Computed properties of Cs2TlGaCl6 (P4/mmm)

Cs2TlGaCl6 was modelled from Cs2TlInCl6 (P4/mmm; itself made from CsPbI3 by substitution) by replacing In by Ga.

VASP relaxed the cell in r2SCAN, with PBE PAW potentials (Cl, Ga_d, Cs_sv, Tl_d), a 450 eV cutoff, Gaussian smearing of 0.1 eV. A copy was also relaxed with PBEsol (VASP) and the machine-learned potential PET-OMAD-S.

Computing times, on virtual CPUs of a shared Intel Xeon server
Method | k-points | One run
r2SCAN (VASP) | 6×6×3 | not given
r2SCAN (GPAW) | 6×6×3 | 11 min on 8 CPUs
PBEsol (VASP) | 6×6×3 | not given
LAK (VASP) | 6×6×3 | not given
PET-OMAD-S | n/a | under 1 s on 1 CPU
One run is the wall time to compute the 10-atom cell from scratch, at fixed geometry with those k-points, plus any analysis of its bands, orbitals and charges, which differs between methods.

A machine-learned potential finds that this structure, once disturbed, distorts and gains at least 161 meV per atom. The density of states is a broadened average over interpolated bands, and can be 20% or more from the value at the Fermi level itself.

Formation energy (eV/atom): r2SCAN gives −1.556, PBEsol gives −1.385, PET-OMAD-S gives −1.386
Volume per atom (Å³): r2SCAN gives 31.37, PBEsol gives 30.16, PET-OMAD-S gives 29.92
Bulk modulus (GPa): PET-OMAD-S gives 26
Density of states at E_F (states/eV per atom): r2SCAN gives 0.16, PBEsol gives 0.18

It has no band gap in r2SCAN, and the states at the Fermi level are mainly Cl p and Ga s.

At 0 K, PET-OMAD-S finds it unstable, with imaginary vibration at the zone centre (down to 121i cm⁻¹).

The crystal is tetragonal (P4/mmm). Its primitive cell in POSCAR format:
Cs2TlGaCl6
1.0
5.4707 0 0
0 5.4707 0
0 0 10.4819
Cl Ga Cs Tl
6 1 2 1
Direct
0 0.5 0
0.5 0 0
0 0 0.2165
0 0.5 0.5
0.5 0 0.5
0 0 0.7835
0 0 0
0.5 0.5 0.2519
0.5 0.5 0.7481
0 0 0.5